Relaxed structures: Y2Ni4GeAs3

The amount of Co in Y2Ni4GeAs3 was varied, by putting it in place of one As atom (5-fold site) in cells of 40 and 20 atoms. In each cell the atoms and the lattice relaxed.

Y2Ni4GeAs3 (P-4m2), relaxed in HSE03:
{"group": "P-4m2", "cell": {"a": 4.055, "c": 9.548}, "sites": [["As", "1d", 0, 0, 0.5], ["As", "2g", 0, 0.5, 0.1301], ["Ge", "1c", 0.5, 0.5, 0.5], ["Ni", "1a", 0, 0, 0], ["Ni", "1b", 0.5, 0.5, 0], ["Ni", "2g", 0, 0.5, 0.3731], ["Y", "2g", 0, 0.5, 0.7564]]}

Y2Ni4GeAs3 (P-4m2), relaxed in HSE06:
{"group": "P-4m2", "cell": {"a": 4.05, "c": 9.543}, "sites": [["As", "1d", 0, 0, 0.5], ["As", "2g", 0, 0.5, 0.1301], ["Ge", "1c", 0.5, 0.5, 0.5], ["Ni", "1a", 0, 0, 0], ["Ni", "1b", 0.5, 0.5, 0], ["Ni", "2g", 0, 0.5, 0.3732], ["Y", "2g", 0, 0.5, 0.7565]]}

Co substituting for As (5-fold site) in Y2Ni4GeAs3 (P-4m2), 8.33% Co, spin-polarized, relaxed in PBEsol:
40
Lattice="8.0471 0 0 0 8.0428 0 4.0235 -4.0214 9.5301" pbc="T T T"
Ni 0 0.015 0.001
Ni 0 4.007 0.001
Ni 2.02 6.032 0.004
Ni 6.027 6.032 0.004
As 2.011 0 1.243
As 6.036 0 1.243
As 2.011 4.021 1.243
As 6.036 4.021 1.243
Y 4.024 2.011 2.347
Y 8.047 2.011 2.344
Y 4.024 6.032 2.339
Y 8.047 6.032 2.338
Ni 2.014 0.003 3.541
Ni 6.033 0.003 3.541
Ni 2.014 4.019 3.541
Ni 6.033 4.019 3.541
As 4.024 -0.002 4.77
As 8.047 0.001 4.755
Ge 6.036 2.011 4.773
Ge 10.058 2.011 4.773
As 4.024 4.024 4.77
As 8.047 4.02 4.755
Ge 2.009 6.032 4.758
Ge 6.038 6.032 4.758
Ni 4.024 -2.011 5.982
Ni 8.047 -2.011 6.007
Ni 4.024 2.011 5.995
Ni 8.047 2.011 5.985
Y 6.054 -0.015 7.203
Y 10.04 -0.015 7.203
Y 6.054 4.036 7.203
Y 10.04 4.036 7.203
Co 8.047 -2.011 8.249
As 4.024 -2.011 8.28
As 4.024 2.011 8.292
As 8.047 2.011 8.288
Ni 8.047 -3.977 9.524
Ni 6.064 -2.011 9.521
Ni 10.031 -2.011 9.521
Ni 8.047 -0.045 9.524

Co substituting for As (5-fold site) in Y2Ni4GeAs3 (P-4m2), 16.7% Co, spin-polarized, relaxed in PBEsol:
20
Lattice="4.0209 4.0214 0 -4.0209 4.0214 0 0 -4.0214 9.5123" pbc="T T T"
As -2.01 4.021 1.231
As 2.01 4.021 1.231
Y 0 2.011 2.311
Y 0 6.032 2.363
Ni -2.01 4.021 3.534
Ni 2.01 4.021 3.534
As 0 0 4.75
Ge -2.014 2.011 4.754
Ge 2.014 2.011 4.754
As 0 4.021 4.75
Ni 0 -2.011 6.009
Ni 0 2.011 5.963
Y -2.01 0 7.202
Y 2.01 0 7.202
Co 0 -2.011 8.261
As 0 2.011 8.27
Ni 0 -4.002 9.507
Ni -1.997 -2.011 9.508
Ni 1.997 -2.011 9.508
Ni 0 -0.019 9.507

Co substituting for As (5-fold site) in Y2Ni4GeAs3 (P-4m2), 16.7% Co, spin-polarized, relaxed in HSE03:
20
Lattice="4.0825 4.0794 0 -4.0825 4.0794 0 0 -4.0794 9.4917" pbc="T T T"
Ni 0 4.183 0.033
Ni -1.936 6.119 0.033
Ni 1.936 6.119 0.033
Ni 0 8.055 0.033
As -2.041 4.079 1.206
As 2.041 4.079 1.206
Y 0 2.04 2.259
Y 0 6.119 2.376
Ni -2.041 4.079 3.549
Ni 2.041 4.079 3.549
As 0 -0.012 4.738
Ge -2.058 2.04 4.74
Ge 2.058 2.04 4.74
As 0 4.091 4.738
Ni 0 2.04 5.855
Ni 0 -2.04 6.017
Y -2.041 0 7.145
Y 2.041 0 7.145
As 0 2.04 8.172
Co 0 -2.04 8.369

Co substituting for As (5-fold site) in Y2Ni4GeAs3 (P-4m2), 16.7% Co, spin-polarized, relaxed in HSE06:
20
Lattice="4.0771 4.0775 0 -4.0771 4.0775 0 0 -4.0775 9.4872" pbc="T T T"
Ni 0 4.184 0.031
Ni -1.931 6.116 0.033
Ni 1.931 6.116 0.033
Ni 0 8.048 0.031
As -2.039 4.077 1.205
As 2.039 4.077 1.205
Y 0 2.039 2.258
Y 0 6.116 2.374
Ni -2.039 4.077 3.549
Ni 2.039 4.077 3.549
As 0 -0.012 4.739
Ge -2.056 2.039 4.737
Ge 2.056 2.039 4.737
As 0 4.09 4.739
Ni 0 2.039 5.848
Ni 0 -2.039 6.018
Y -2.039 0 7.136
Y 2.039 0 7.136
As 0 2.039 8.165
Co 0 -2.039 8.374
